Computed properties of YScIn2N4 (P4mm)

The starting structure is that of ScN (Fm-3m), with 1/2 of the Sc replaced by In and 1/4 of the Sc replaced by Y in one ordered arrangement.

VASP relaxed the cell in r2SCAN, with PBE PAW potentials (N, Sc_sv, Y_sv, In_d), a 520 eV cutoff, Gaussian smearing of 0.02 eV. That geometry also served for the hybrid HSEsol (VASP). A copy was also relaxed with PBEsol (VASP) and the machine-learned potential PET-OMat-S+D3(BJ).

Computing times, on virtual CPUs of a shared server
Method | k-points | One run
r2SCAN (VASP) | 8×8×3 | not given
r2SCAN (GPAW) | 8×8×3 | 3.8 min on 6 CPUs
PBEsol (VASP) | 8×8×3 | not given
SCAN (GPAW) | 8×8×3 | 8.8 min on 2 CPUs
HSEsol (VASP) | 5×5×2 | not given
PET-OMat-S+D3(BJ) | n/a | under 1 s on 1 CPU
One run is the wall time to compute the 8-atom cell from scratch, at fixed geometry with those k-points, plus any analysis of its bands, orbitals and charges, which differs between methods.

In r2SCAN, the valence edge lies off the points of symmetry and was only roughly located, which at times puts the hole mass 10% or more off.

The crystal is tetragonal (P4mm). Its primitive cell in extended XYZ format, in Å:
8
Lattice="3.3392 0 0 0 3.3392 0 0 0 9.2789" pbc="T T T"
N 0 0 2.217
N 1.67 1.67 4.719
N 0 0 6.977
N 1.67 1.67 9.249
Sc 0 0 9.218
Y 1.67 1.67 2.317
In 0 0 4.703
In 1.67 1.67 6.995

Y has 6 N at 2.35 to 2.40 Å; Sc has 6 N at 2.24 to 2.36 Å; In has 6 N at 2.25 to 2.49 Å.

Property | r2SCAN | HSEsol | PBEsol | PET-OMat-S+D3(BJ)
Band gap (eV) | 1.02 | 1.57 | 0.53 | n/a
Formation energy (eV/atom) | −1.003 | n/a | −0.891 | −0.924
Volume per atom (Å³) | 12.93 | n/a | 12.72 | 12.83
Bulk modulus (GPa) | n/a | n/a | 179 | 167
Harmonic-mean electron mass (m_e) | 0.342 | n/a | 0.280 | n/a
Harmonic-mean hole mass (m_e) | 0.74 | n/a | n/a | n/a

In r2SCAN the gap is indirect; the valence edge is mainly N p; the conduction edge is mainly Sc d and Y d.

At 0 K, PBEsol finds no imaginary vibration at the zone centre.